Relaxed structures: In4GaP3Sb2

In In4GaP3Sb2, every Sb atom was replaced by As or Bi. Each began in the structure of In4GaP3Sb2, and the atoms and the lattice relaxed within its symmetry.

In4GaP3As2 (Imm2), relaxed in PBEsol:
{"group": "Imm2", "cell": {"a": 4.144, "b": 4.154, "c": 29.446}, "sites": [["As", "2b", 0, 0.5, 0.1509], ["As", "2b", 0, 0.5, 0.7582], ["Ga", "2a", 0, 0, 0.8041], ["In", "2a", 0, 0, 0.2043], ["In", "2a", 0, 0, 0.3971], ["In", "2a", 0, 0, 0.5972], ["In", "2a", 0, 0, 0.997], ["P", "2b", 0, 0.5, 0.3468], ["P", "2b", 0, 0.5, 0.5472], ["P", "2b", 0, 0.5, 0.9472]]}

In4GaP3Bi2 (Imm2), relaxed in PBEsol:
{"group": "Imm2", "cell": {"a": 4.288, "b": 4.339, "c": 30.934}, "sites": [["Bi", "2b", 0, 0.5, 0.145], ["Bi", "2b", 0, 0.5, 0.7642], ["Ga", "2a", 0, 0, 0.8166], ["In", "2a", 0, 0, 0.2039], ["In", "2a", 0, 0, 0.4016], ["In", "2a", 0, 0, 0.5841], ["In", "2a", 0, 0, 0.9924], ["P", "2b", 0, 0.5, 0.3559], ["P", "2b", 0, 0.5, 0.5388], ["P", "2b", 0, 0.5, 0.9475]]}

In4GaP3As2 (Imm2), held on the lattice of In4GaP3Sb2, relaxed in r2SCAN:
{"group": "Imm2", "cell": {"a": 4.288, "b": 4.308, "c": 30.403}, "sites": [["As", "2b", 0, 0.5, 0.1508], ["As", "2b", 0, 0.5, 0.7578], ["Ga", "2a", 0, 0, 0.8039], ["In", "2a", 0, 0, 0.204], ["In", "2a", 0, 0, 0.3973], ["In", "2a", 0, 0, 0.5973], ["In", "2a", 0, 0, 0.9971], ["P", "2b", 0, 0.5, 0.3472], ["P", "2b", 0, 0.5, 0.5473], ["P", "2b", 0, 0.5, 0.9473]]}

In4GaP3As2 (Imm2), held on the lattice of In4GaP3Sb2, relaxed in PBEsol:
{"group": "Imm2", "cell": {"a": 4.267, "b": 4.291, "c": 30.237}, "sites": [["As", "2b", 0, 0.5, 0.1507], ["As", "2b", 0, 0.5, 0.7579], ["Ga", "2a", 0, 0, 0.8041], ["In", "2a", 0, 0, 0.204], ["In", "2a", 0, 0, 0.3974], ["In", "2a", 0, 0, 0.597], ["In", "2a", 0, 0, 0.9971], ["P", "2b", 0, 0.5, 0.3473], ["P", "2b", 0, 0.5, 0.5472], ["P", "2b", 0, 0.5, 0.9474]]}
